Relaxed structures: Mg2MnSe3

One point defect at a time was put into Mg2MnSe3: Mg vacancy; Mn vacancy; Se vacancy (next to 2 Mg and 2 Mn). The perfect cell has 30 atoms. Its lattice was held, and the atoms relaxed.

Mg2MnSe3 (Cm), spin-polarized, not the ground state, relaxed in r2SCAN (VASP):
{"group": "Cm", "cell": {"a": 7.253, "b": 12.553, "c": 4.195, "beta": 125.34}, "sites": [["Mg", "4b", 0.4998, 0.1663, 0.9997], ["Mn", "2a", 0.499, 0.5, 0.9991], ["Se", "2a", 0.246, 0, 0.7461], ["Se", "4b", 0.2508, 0.3343, 0.7507]]}

Mg2MnSe3 (started in Cm), spin-polarized, not the ground state, relaxed in PBEsol (GPAW) (doubtful: it relaxed to a cell whose proportions differ from the given one's by over 8%):
{"group": "Imm2", "cell": {"a": 4.182, "b": 12.474, "c": 5.87}, "sites": [["Mg", "4d", 0, 0.3346, 0], ["Mn", "2a", 0, 0, 0.0008], ["Se", "2b", 0, 0.5, 0.2615], ["Se", "4d", 0, 0.1638, 0.2459]]}

A neutral Mg vacancy in Mg2MnSe3 (Cm), 30-atom cell, spin-polarized, not the ground state, relaxed in r2SCAN (VASP):
29
Lattice="6.2931 -6.2766 2.9582 -6.2931 -6.2766 -2.9582 8.3909 0 -5.9164" pbc="T T T"
Se 4.196 -6.279 -7.45
Mg 4.228 -8.369 -5.871
Mg 8.362 -8.384 -5.879
Mg 4.152 -4.195 -5.895
Mg 8.383 -4.196 -5.918
Mn 8.356 -0.022 -5.912
Se 2.103 -8.339 -4.4
Se 6.301 -8.318 -4.389
Se 10.504 -8.345 -4.424
Se 2.062 -4.248 -4.428
Se 6.284 -4.189 -4.408
Se 10.478 -4.203 -4.418
Mn 6.303 -6.295 -3.005
Mn -2.112 -6.201 -3
Mn 2.095 -6.224 -2.978
Mg 2.092 -2.124 -3.002
Mg 2.154 -10.469 -2.92
Mn 10.525 -6.288 -2.948
Mg 6.293 -2.047 -2.926
Se 12.592 -6.306 -1.565
Se 0.004 -10.495 -1.466
Se 4.255 -10.5 -1.487
Se -0.008 -6.294 -1.52
Se 4.19 -6.252 -1.537
Se 8.391 -6.27 -1.529
Se -0.004 -2.072 -1.479
Se 4.173 -2.047 -1.46
Mg 4.198 -8.406 -0.048
Mg 4.19 -4.164 0.008

A neutral Mg vacancy in Mg2MnSe3 (Cm), 30-atom cell, spin-polarized, not the ground state, relaxed in PBEsol (GPAW) (doubtful: it relaxed to a cell whose proportions differ from the given one's by over 8%):
29
Lattice="6.2725 -6.2369 2.9352 -6.2725 -6.2369 -2.9352 8.3634 0 -5.8703" pbc="T T T"
Se 4.167 -6.243 -7.44
Mg 8.35 -4.173 -5.87
Mg 4.229 -8.301 -5.809
Mg 8.314 -8.317 -5.809
Mg 4.105 -4.188 -5.817
Se 10.474 -8.278 -4.364
Se 1.976 -4.262 -4.413
Se 10.452 -4.207 -4.363
Se 2.094 -8.254 -4.342
Se 6.274 -8.277 -4.288
Se 6.256 -4.185 -4.348
Mn 6.284 -6.255 -2.98
Mn -2.11 -6.149 -2.962
Mg 2.089 -2.139 -2.997
Mg 2.174 -10.416 -2.892
Mn 10.508 -6.258 -2.926
Mn 2.091 -6.169 -2.947
Mn 14.587 -6.25 -2.924
Mg 6.274 -1.989 -2.923
Se -0.013 -6.257 -1.553
Se 4.185 -6.227 -1.572
Se 8.378 -6.238 -1.577
Se 12.551 -6.187 -1.584
Se 4.304 -10.484 -1.494
Se 0.017 -10.452 -1.433
Se -0.001 -2.021 -1.445
Se 4.157 -1.993 -1.433
Mg 4.186 -8.381 -0.058
Mg 4.188 -4.146 -0.003

A neutral Mn vacancy in Mg2MnSe3 (Cm), 30-atom cell, spin-polarized, not the ground state, relaxed in r2SCAN (VASP):
29
Lattice="6.2931 -6.2766 2.9582 -6.2931 -6.2766 -2.9582 8.3909 0 -5.9164" pbc="T T T"
Se 4.388 -6.277 -7.426
Mg 4.218 -8.379 -5.952
Mg 4.218 -4.174 -5.952
Se 2.11 -8.349 -4.461
Se 2.11 -4.204 -4.461
Se 6.303 -8.338 -4.426
Se 10.465 -8.318 -4.449
Se 6.303 -4.215 -4.426
Se 10.465 -4.235 -4.449
Mg 6.274 -10.469 -2.974
Mn -2.061 -6.277 -2.974
Mn 2.111 -6.277 -3.007
Mn 6.295 -6.277 -2.958
Mn 10.446 -6.277 -2.956
Mg 6.274 -2.085 -2.974
Mg 2.032 -10.435 -2.892
Mg 2.032 -2.118 -2.892
Se 4.194 -10.473 -1.456
Se 0.014 -6.277 -1.548
Se 4.187 -6.277 -1.525
Se 8.388 -6.277 -1.505
Se 12.4 -6.277 -1.509
Se 4.194 -2.08 -1.456
Se 0.001 -10.554 -1.417
Se 0.001 -1.999 -1.417
Mg -0.012 -8.443 -0.062
Mg -0.012 -4.11 -0.062
Mg 4.263 -8.361 0.064
Mg 4.263 -4.192 0.064

A neutral Mn vacancy in Mg2MnSe3 (Cm), 30-atom cell, spin-polarized, not the ground state, relaxed in PBEsol (GPAW) (doubtful: it relaxed to a cell whose proportions differ from the given one's by over 8%):
29
Lattice="6.2725 -6.2369 2.9352 -6.2725 -6.2369 -2.9352 8.3634 0 -5.8703" pbc="T T T"
Se 4.366 -6.237 -7.454
Mg 4.225 -8.299 -5.931
Mg 4.225 -4.174 -5.931
Se 2.109 -8.26 -4.418
Se 6.293 -8.255 -4.366
Se 10.426 -8.224 -4.391
Se 2.109 -4.214 -4.418
Se 6.293 -4.218 -4.366
Se 10.426 -4.25 -4.391
Mg 6.238 -10.442 -2.965
Mn 2.121 -6.237 -2.985
Mg 6.238 -2.032 -2.965
Mg 1.995 -10.362 -2.852
Mn -2.051 -6.237 -2.943
Mn 6.27 -6.237 -2.931
Mn 10.379 -6.237 -2.91
Mg 1.995 -2.112 -2.852
Se 0.038 -6.237 -1.606
Se 4.179 -6.237 -1.559
Se 12.352 -6.237 -1.58
Se 8.331 -6.237 -1.521
Se 4.172 -10.429 -1.411
Se 4.172 -2.044 -1.411
Se 0.004 -10.57 -1.334
Se 0.004 -1.904 -1.334
Mg -0.007 -8.393 -0.092
Mg -0.007 -4.081 -0.092
Mg 4.277 -8.307 0.093
Mg 4.277 -4.167 0.093

A neutral Se vacancy (next to 2 Mg and 2 Mn) in Mg2MnSe3 (Cm), 30-atom cell, spin-polarized, not the ground state, relaxed in r2SCAN (VASP):
29
Lattice="6.2931 -6.2766 2.9582 -6.2931 -6.2766 -2.9582 8.3909 0 -5.9164" pbc="T T T"
Se 4.232 -6.277 -7.433
Mg 4.231 -8.39 -5.932
Mg 8.354 -8.356 -5.927
Mg 4.231 -4.163 -5.932
Mg 8.354 -4.197 -5.927
Se 10.509 -8.332 -4.497
Se 10.509 -4.222 -4.497
Se 2.16 -8.305 -4.376
Se 6.279 -8.321 -4.355
Se 2.16 -4.248 -4.376
Se 6.279 -4.232 -4.355
Mn -2.036 -6.277 -2.974
Mn 10.412 -6.277 -2.975
Mg 2.084 -10.464 -2.948
Mg 6.32 -10.486 -2.918
Mg 2.084 -2.089 -2.948
Mg 6.32 -2.067 -2.918
Mn 2.422 -6.277 -2.777
Mn 5.997 -6.277 -2.787
Se -0.071 -10.491 -1.515
Se 4.195 -10.422 -1.459
Se 0.117 -6.277 -1.542
Se 8.27 -6.277 -1.517
Se 12.551 -6.277 -1.509
Se -0.071 -2.062 -1.515
Se 4.195 -2.131 -1.459
Mg 4.182 -8.132 -0.188
Mg 4.182 -4.422 -0.188
Mn 6.294 -6.277 2.954

A neutral Se vacancy (next to 2 Mg and 2 Mn) in Mg2MnSe3 (Cm), 30-atom cell, spin-polarized, not the ground state, relaxed in PBEsol (GPAW) (doubtful: it relaxed to a cell whose proportions differ from the given one's by over 8%):
29
Lattice="6.2725 -6.2369 2.9352 -6.2725 -6.2369 -2.9352 8.3634 0 -5.8703" pbc="T T T"
Se 4.213 -6.237 -7.418
Mg 4.226 -8.335 -5.892
Mg 8.326 -8.306 -5.875
Mg 8.326 -4.167 -5.875
Mg 4.226 -4.138 -5.892
Se 10.491 -8.25 -4.459
Se 10.491 -4.224 -4.459
Se 2.165 -8.226 -4.312
Se 6.256 -8.24 -4.282
Se 2.165 -4.248 -4.312
Se 6.256 -4.233 -4.282
Mn 10.381 -6.237 -2.958
Mg 2.077 -10.411 -2.905
Mg 6.297 -10.436 -2.88
Mn -2.03 -6.237 -2.942
Mg 2.077 -2.063 -2.905
Mg 6.297 -2.037 -2.88
Mn 2.382 -6.237 -2.76
Mn 6.003 -6.237 -2.754
Se 0.118 -6.237 -1.562
Se -0.096 -10.451 -1.5
Se 8.248 -6.237 -1.542
Se 12.508 -6.237 -1.539
Se -0.096 -2.023 -1.5
Se 4.182 -10.371 -1.408
Se 4.182 -2.102 -1.408
Mg 4.167 -7.995 -0.259
Mg 4.167 -4.479 -0.259
Mn 6.267 -6.237 2.92
